VFeCu2Sb2 (P4mm)

This crystal was modelled from MoFeCu2Sb2 (P4mm; itself made from CuMnAs by substitution) by replacing Mo by V.

How was it computed?
PBEsol: plane-wave DFT (VASP), gave the structure
SevenNet-l3i5: machine-learned potential, relaxed for itself

Computing times, on virtual CPUs of a shared server
Method | k-points | One run
PBEsol (VASP) | 10×10×6 | 4.7 min on 2 CPUs
SevenNet-l3i5 | n/a | under 1 s on 1 CPU
One run is the wall time to compute the 6-atom cell from scratch, at fixed geometry with those k-points, plus any analysis of its bands, orbitals and charges, which differs between methods.

The density of states is a broadened average over interpolated bands, and can be 20% or more from the value at the Fermi level itself. The spins were started parallel, and another order may lie lower.

Where are the atoms?
data_VFeCu2Sb2
_symmetry_space_group_name_H-M 'P4mm'
_symmetry_Int_Tables_number 99
_cell_length_a 3.868
_cell_length_b 3.868
_cell_length_c 6.391
_cell_angle_alpha 90
_cell_angle_beta 90
_cell_angle_gamma 90
loop_
_atom_site_label
_atom_site_fract_x
_atom_site_fract_y
_atom_site_fract_z
Fe1 0.5 0.5 0.7952
Cu1 0 0.5 0.5054
V1 0 0 0.2055
Sb1 0 0 0.787
Sb2 0.5 0.5 0.2016

What is known of its stability?
At 0 K, SevenNet-l3i5 finds it unstable, with imaginary vibration in a supercell of 48 atoms (down to 44i cm⁻¹). In PBEsol it is unstable against its elements.

What does the calculation predict?
Property | PBEsol | SevenNet-l3i5
Formation energy (eV/atom) | 0.221 | 0.177
Spin moment per atom (μB) | 0.74 | n/a
Volume per atom (Å³) | 15.94 | 16.26
Bulk modulus (GPa) | n/a | 109
Density of states at E_F (states/eV per atom) | 1.20 | n/a

It has no band gap in PBEsol, and the states at the Fermi level are mainly Fe d and V d.